Relaxed structures: HfAuIn

In HfAuIn, every Hf atom was replaced by Ti or Zr. Each began in the structure of HfAuIn, and the atoms and the lattice relaxed within its symmetry.

TiAuIn (F-43m), relaxed in PBEsol (our DFT code):
{"group": "F-43m", "cell": {"a": 6.251}, "sites": [["Au", "4c", 0.25, 0.25, 0.25], ["In", "4b", 0, 0, 0.5], ["Ti", "4a", 0, 0, 0]]}

TiAuIn (F-43m), relaxed in SCAN (GPAW):
{"group": "F-43m", "cell": {"a": 6.244}, "sites": [["Au", "4c", 0.25, 0.25, 0.25], ["In", "4b", 0, 0, 0.5], ["Ti", "4a", 0, 0, 0]]}

ZrAuIn (F-43m), relaxed in SCAN (GPAW):
{"group": "F-43m", "cell": {"a": 6.422}, "sites": [["Au", "4c", 0.25, 0.25, 0.25], ["In", "4b", 0, 0, 0.5], ["Zr", "4a", 0, 0, 0]]}

TiAuIn (F-43m), held on the lattice of HfAuIn, relaxed in r2SCAN (our DFT code):
{"group": "F-43m", "cell": {"a": 6.43}, "sites": [["Au", "4c", 0.25, 0.25, 0.25], ["In", "4b", 0, 0, 0.5], ["Ti", "4a", 0, 0, 0]]}

TiAuIn (F-43m), held on the lattice of HfAuIn, relaxed in PBEsol (our DFT code):
{"group": "F-43m", "cell": {"a": 6.391}, "sites": [["Au", "4c", 0.25, 0.25, 0.25], ["In", "4b", 0, 0, 0.5], ["Ti", "4a", 0, 0, 0]]}

TiAuIn (F-43m), held on the lattice of HfAuIn, relaxed in SCAN (GPAW):
{"group": "F-43m", "cell": {"a": 6.374}, "sites": [["Au", "4c", 0.25, 0.25, 0.25], ["In", "4b", 0, 0, 0.5], ["Ti", "4a", 0, 0, 0]]}
